Relaxed structures: InGa7TeSe7

One point defect at a time was put into InGa7TeSe7: Ga vacancy (site 2 of 7); In-on-Ga antisite (site 4 of 7); Se vacancy (site 6 of 7). The perfect cell has 48 atoms. Its lattice was held, and the atoms relaxed.

InGa7TeSe7 (P3m1), relaxed in rVV10:
{"group": "P3m1", "cell": {"a": 3.924, "c": 32.336}, "sites": [["Ga", "1a", 0, 0, 0.464], ["Ga", "1a", 0, 0, 0.5408], ["Ga", "1a", 0, 0, 0.9515], ["Ga", "1c", "2/3", "1/3", 0.2206], ["Ga", "1c", "2/3", "1/3", 0.2971], ["Ga", "1c", "2/3", "1/3", 0.7076], ["Ga", "1c", "2/3", "1/3", 0.7844], ["In", "1a", 0, 0, 0.0338], ["Se", "1b", "1/3", "2/3", 0.3325], ["Se", "1b", "1/3", "2/3", 0.6723], ["Se", "1b", "1/3", "2/3", 0.8197], ["Se", "1c", "2/3", "1/3", 0.0769], ["Se", "1c", "2/3", "1/3", 0.4288], ["Se", "1c", "2/3", "1/3", 0.5761], ["Se", "1c", "2/3", "1/3", 0.916], ["Te", "1b", "1/3", "2/3", 0.1779]]}

A neutral Ga vacancy (site 2 of 7) in InGa7TeSe7 (P3m1), 48-atom cell, spin-polarized, relaxed in rVV10:
{"group": "P31m", "cell": {"a": 6.797, "c": 32.336}, "sites": [["Ga", "1a", 0, 0, 0.2793], ["Ga", "1a", 0, 0, 0.708], ["Ga", "1a", 0, 0, 0.7851], ["Ga", "2b", "1/3", "2/3", 0.2193], ["Ga", "2b", "1/3", "2/3", 0.2957], ["Ga", "2b", "1/3", "2/3", 0.708], ["Ga", "2b", "1/3", "2/3", 0.7851], ["Ga", "3c", 0, 0.3333, 0.4597], ["Ga", "3c", 0, 0.3338, 0.5368], ["Ga", "3c", 0, 0.3347, 0.9567], ["In", "3c", 0, 0.3363, 0.0394], ["Se", "1a", 0, 0, 0.0812], ["Se", "1a", 0, 0, 0.4245], ["Se", "1a", 0, 0, 0.5722], ["Se", "1a", 0, 0, 0.9214], ["Se", "2b", "1/3", "2/3", 0.083], ["Se", "2b", "1/3", "2/3", 0.4242], ["Se", "2b", "1/3", "2/3", 0.5724], ["Se", "2b", "1/3", "2/3", 0.9207], ["Se", "3c", 0, 0.6667, 0.6725], ["Se", "3c", 0, 0.6667, 0.8206], ["Se", "3c", 0, 0.6813, 0.3263], ["Te", "3c", 0, 0.706, 0.1848]]}

A neutral In-on-Ga antisite (site 4 of 7) in InGa7TeSe7 (P3m1), 48-atom cell, relaxed in rVV10:
{"group": "P31m", "cell": {"a": 6.797, "c": 32.336}, "sites": [["Ga", "1a", 0, 0, 0.4594], ["Ga", "1a", 0, 0, 0.9517], ["Ga", "2b", "1/3", "2/3", 0.4635], ["Ga", "2b", "1/3", "2/3", 0.5407], ["Ga", "2b", "1/3", "2/3", 0.9518], ["Ga", "3c", 0, 0.6664, 0.7856], ["Ga", "3c", 0, 0.6666, 0.2197], ["Ga", "3c", 0, 0.6667, 0.7089], ["Ga", "3c", 0, 0.6667, 0.2961], ["In", "1a", 0, 0, 0.034], ["In", "1a", 0, 0, 0.5406], ["In", "2b", "1/3", "2/3", 0.034], ["Se", "3c", 0, 0.3328, 0.6736], ["Se", "3c", 0, 0.3331, 0.3315], ["Se", "3c", 0, 0.3332, 0.8209], ["Se", "3c", 0, 0.6467, 0.5781], ["Se", "3c", 0, 0.6617, 0.4269], ["Se", "3c", 0, 0.6667, 0.9163], ["Se", "3c", 0, 0.6667, 0.0769], ["Te", "3c", 0, 0.3333, 0.177]]}

A neutral Se vacancy (site 6 of 7) in InGa7TeSe7 (P3m1), 48-atom cell, relaxed in rVV10:
47
Lattice="0 6.7969 0 -5.8863 -3.3984 0 0 0 32.3359" pbc="T T T"
In -3.908 -0.008 1.007
In -5.873 3.383 1.008
In -1.953 3.391 1.006
Se -5.874 1.119 2.399
Se -1.947 1.125 2.398
Se -3.913 4.523 2.399
Te -5.886 -1.128 5.713
Te -1.961 -1.129 5.712
Te -3.923 2.27 5.712
Ga -3.923 -2.261 7.099
Ga -5.886 1.137 7.099
Ga -1.962 1.137 7.099
Ga -3.924 -2.26 9.575
Ga -1.963 1.139 9.575
Ga 0 4.537 9.575
Se -1.963 -1.127 10.726
Se -3.925 2.272 10.726
Se -0.001 2.272 10.725
Se -3.932 -2.247 13.899
Se -1.972 1.15 13.898
Se -0.008 4.552 13.898
Ga -3.935 0.018 15.04
Ga -0.009 0.021 15.04
Ga -1.969 3.416 15.038
Ga -3.936 0.019 17.527
Ga -0.01 0.022 17.527
Ga -1.97 3.417 17.525
Se -3.929 -2.249 18.672
Se -1.977 1.151 18.674
Se -0.011 4.556 18.675
Se -0.041 2.306 21.7
Se -1.994 -1.092 21.893
Se -3.968 2.291 21.897
Ga -4.039 -2.185 22.87
Ga -1.938 1.198 22.996
Ga -0.034 4.507 23.055
Ga -3.809 4.466 25.376
Ga -1.721 1.424 25.514
Ga -0.151 4.038 25.557
Se -1.94 -1.075 26.503
Se -3.975 2.212 26.496
Se -5.871 1.107 29.526
Se -1.935 1.126 29.527
Se -3.921 4.525 29.524
Ga -3.907 -0.014 30.678
Ga -5.87 3.384 30.679
Ga -1.951 3.388 30.675
